LaFeBi (Pnma)

The starting structure is that of SmRhBi (Pnma), with Rh replaced by Fe, and Sm replaced by La.

VASP relaxed the atoms and the lattice in PBE, with PBE PAW potentials (Fe_pv, La, Bi), a 520 eV cutoff, Gaussian smearing of 0.1 eV and 3×6×4 k-points along the computed cell's own vectors. The spins are collinear and spin–orbit coupling is left out, so no moment has an orbital part. An atom's moment is the part within a sphere round it, so the atoms' moments needn't add up to the cell's. In a test, such moments on V to Ni lay typically 0.2 to 0.4 μB from measured ordered moments. In a test, a search of spin orders like the one below ended with antiparallel spins for three in four known antiferromagnets, and with parallel ones for seven in eight ferromagnets.

Computing times, on virtual CPUs of a shared Intel Xeon server
Method | k-points | Work | Runs | Total CPU time
PBE (VASP) | 3×6×4 | 1 cell of 12 atoms, relaxed | 8 | 8.5 h
A total includes any relaxation, mostly from another method's geometry, and further runs for band edges, spin states, other properties or references, whose cells and meshes can differ.

The PBE formation energy is against the pure elements, each relaxed by the same method, and has no fitted corrections. In a test on known compounds, such values lay typically 0.05 eV per atom from measured enthalpies, and over 0.18 in one case of ten. It doesn't show whether the crystal is stable against other compounds.

The crystal is orthorhombic (Pnma). Its 12-atom cell in fractional coordinates:
a, b, c = 7.847, 4.86, 7.852 Å; α, β, γ = 90°, 90°, 90°
Fe 0.1599 0.75 0.0608
Fe 0.6599 0.75 0.4392
Fe 0.3401 0.25 0.5608
Fe 0.8401 0.25 0.9392
La 0.0183 0.25 0.2926
La 0.9817 0.75 0.7074
La 0.4817 0.75 0.7926
La 0.5183 0.25 0.2074
Bi 0.7943 0.75 0.1034
Bi 0.7057 0.25 0.6034
Bi 0.2057 0.25 0.8966
Bi 0.2943 0.75 0.3966

Spin moments in μB, in the same order of atoms:
PBE: 2.37 2.37 2.37 2.37 −0.21 −0.21 −0.21 −0.21 0.00 0.00 0.00 0.00

Property | Method and value
Net spin moment of the 12-atom cell | PBE gives 7.88 μB
Formation energy | PBE gives −0.255 eV/atom
Volume | PBE gives 24.96 Å³ per atom

In PBE the state given has parallel spins, and no gap or one of under 0.1 eV. Its spins started with sizes of 3 μB on Fe. The crystal was first relaxed from a start with parallel spins, and two other patterns of signs were then tried at that geometry. The first state is the one given. The nearest other had antiparallel spins that cancel, and lay 15 meV per atom of Fe above it. An order that wasn't tried may lie lower. The relaxation kept the symmetry of the atoms and their starting spins. Any distortions of under 0.02 Å were then averaged out.